Relaxed structures: MnGe

Films of MnGe with (001) faces were cut to different thicknesses. Each has the bulk's composition, and bare surfaces. The in-plane lattice was held at the bulk's, and all atoms relaxed.

MnGe (P213), spin-polarized, relaxed in LDA (Quantum ESPRESSO):
{"group": "P2_13", "cell": {"a": 4.592}, "sites": [["Ge", "4a", 0.1571, 0.1571, 0.1571], ["Mn", "4a", 0.1357, 0.3643, 0.6357]]}

The (001) surface of MnGe (P213), 4.6 Å film, spin-polarized, relaxed in LDA (Quantum ESPRESSO):
8
Lattice="4.5924 0 0 0 4.5924 0 0 0 16.3506" pbc="T T F"
Ge 3.037 0.503 6.614
Mn 3.91 2.786 6.808
Ge 1.574 2.96 7.203
Mn 0.665 0.646 7.542
Mn 2.961 1.65 8.808
Ge 3.87 3.929 9.148
Mn 1.613 4.103 9.543
Ge 0.741 1.793 9.736

The (001) surface of MnGe (P213), 6.9 Å film, spin-polarized, relaxed in LDA (Quantum ESPRESSO):
12
Lattice="4.5924 0 0 0 4.5924 0 0 0 18.6481" pbc="T T F"
Ge 3.046 0.568 6.553
Mn 3.942 2.807 6.731
Ge 1.588 3.047 7.305
Mn 0.691 0.69 7.531
Mn 2.93 1.724 8.797
Ge 3.871 3.989 8.957
Ge 0.722 1.693 9.691
Mn 1.662 4.02 9.851
Mn 3.901 2.987 11.118
Ge 3.004 0.75 11.343
Mn 0.651 0.511 11.917
Ge 1.546 2.864 12.095

The (001) surface of MnGe (P213), 9.2 Å film, spin-polarized, relaxed in LDA (Quantum ESPRESSO):
16
Lattice="4.5924 0 0 0 4.5924 0 0 0 20.9456" pbc="T T F"
Ge 3.048 0.516 6.555
Mn 3.922 2.762 6.705
Ge 1.567 2.993 7.316
Mn 0.69 0.645 7.566
Mn 2.908 1.672 8.782
Ge 3.87 3.897 8.942
Ge 0.713 1.602 9.748
Mn 1.652 3.966 9.814
Mn 3.948 2.923 11.131
Ge 3.009 0.694 11.197
Ge 1.573 2.992 12.003
Mn 0.611 0.624 12.163
Mn 2.987 1.651 13.38
Ge 3.863 3.896 13.629
Mn 1.626 4.127 14.241
Ge 0.752 1.78 14.391
